Computed properties of Ba6Mg6AsP5H6 (P31m)

This crystal was built from BaMgAsH (P3m1) by replacing 83.3% of the As by P in an ordered pattern.

How was it computed?
We optimised the atoms and lattice with plane-wave HSE06 in VASP, keeping the symmetry. For comparison we relaxed it with r2SCAN (VASP) and the machine-learned potential PET-MAD-S 1.6.

Computing times, on virtual CPUs of a shared AMD EPYC server
Method | k-points | One run
HSE06 (VASP) | 2×2×2 | 5.6 min on 12 CPUs
r2SCAN (VASP) | 3×3×2 | 4.7 min on 6 CPUs
mBEEF (VASP) | 3×3×2 | 3 min on 8 CPUs
DD-RSH-CAM (VASP) | 2×2×1 | 4.9 min on 4 CPUs
PET-MAD-S 1.6 | n/a | under 1 s on 1 CPU
One run is the wall time to compute the 24-atom cell from scratch, at fixed geometry with those k-points, plus any analysis of its bands, orbitals and charges, which differs between methods. One run of DD-RSH-CAM (VASP) leaves out the run for its permittivity. Semilocal runs correct the energies, forces and stresses of HSE06 (VASP) for a coarse k-mesh, and a single run's time leaves them out.

The formation energy's elemental references include orthorhombic P. The HSE06 k-mesh is coarse, which can put its gap about 0.05 eV off.

Where are the atoms?
data_Ba6Mg6AsP5H6
_symmetry_space_group_name_H-M 'P31m'
_symmetry_Int_Tables_number 157
_cell_length_a 7.657
_cell_length_b 7.657
_cell_length_c 10.058
_cell_angle_alpha 90
_cell_angle_beta 90
_cell_angle_gamma 120
loop_
_atom_site_label
_atom_site_fract_x
_atom_site_fract_y
_atom_site_fract_z
H1 0 0.667 0.0429
H2 0 0.6639 0.5402
Mg1 0 0.6664 0.235
Mg2 0 0.6597 0.7329
P1 0.3333 0.6667 0.2707
P2 0.3333 0.6667 0.7719
P3 0 0 0.2709
As1 0 0 0.7688
Ba1 0 0.3341 0.0005
Ba2 0 0.3314 0.498

What does the calculation predict?
Band gap (eV): HSE06 gives 2.58, r2SCAN gives 2.27
Formation energy (eV/atom): HSE06 gives −0.908, r2SCAN gives −0.968, PET-MAD-S 1.6 gives −0.962
Volume per atom (Å³): HSE06 gives 21.28, r2SCAN gives 21.48, PET-MAD-S 1.6 gives 21.63
Bulk modulus (GPa): PET-MAD-S 1.6 gives 40

In HSE06 the gap is indirect; the valence edge is mainly P p and H s. PBEsol in the program VASP disagrees on the band gap, giving 1.58 eV.

What is known of its stability?
At 0 K, PET-MAD-S 1.6 finds no imaginary vibration at the zone centre.